Relaxed structures: CuO

Biaxial strain was applied to CuO in the (001) plane. Positive strain is tensile. The atoms and the rest of the lattice relaxed, so that the only stress is the imposed one.

CuO (P42/mmc), -1.5% biaxial strain in the (001) plane, relaxed in PBE (VASP):
{"group": "P4_2/mmc", "cell": {"a": 2.908, "c": 5.217}, "sites": [["Cu", "2c", 0, 0.5, 0], ["O", "2f", 0.5, 0.5, 0.25]]}

CuO (P42/mmc), -0.75% biaxial strain in the (001) plane, relaxed in PBE (VASP):
{"group": "P4_2/mmc", "cell": {"a": 2.93, "c": 5.188}, "sites": [["Cu", "2c", 0, 0.5, 0], ["O", "2f", 0.5, 0.5, 0.25]]}

CuO (P42/mmc), +0.75% biaxial strain in the (001) plane, relaxed in PBE (VASP):
{"group": "P4_2/mmc", "cell": {"a": 2.975, "c": 5.133}, "sites": [["Cu", "2c", 0, 0.5, 0], ["O", "2f", 0.5, 0.5, 0.25]]}

CuO (P42/mmc), +1.5% biaxial strain in the (001) plane, relaxed in PBE (VASP):
{"group": "P4_2/mmc", "cell": {"a": 2.997, "c": 5.107}, "sites": [["Cu", "2c", 0, 0.5, 0], ["O", "2f", 0.5, 0.5, 0.25]]}

CuO (P42/mmc), +1.5% biaxial strain in the (001) plane, other dimensions held, relaxed in PBE (VASP):
{"group": "P4_2/mmc", "cell": {"a": 2.997, "c": 5.16}, "sites": [["Cu", "2c", 0, 0.5, 0], ["O", "2f", 0.5, 0.5, 0.25]]}
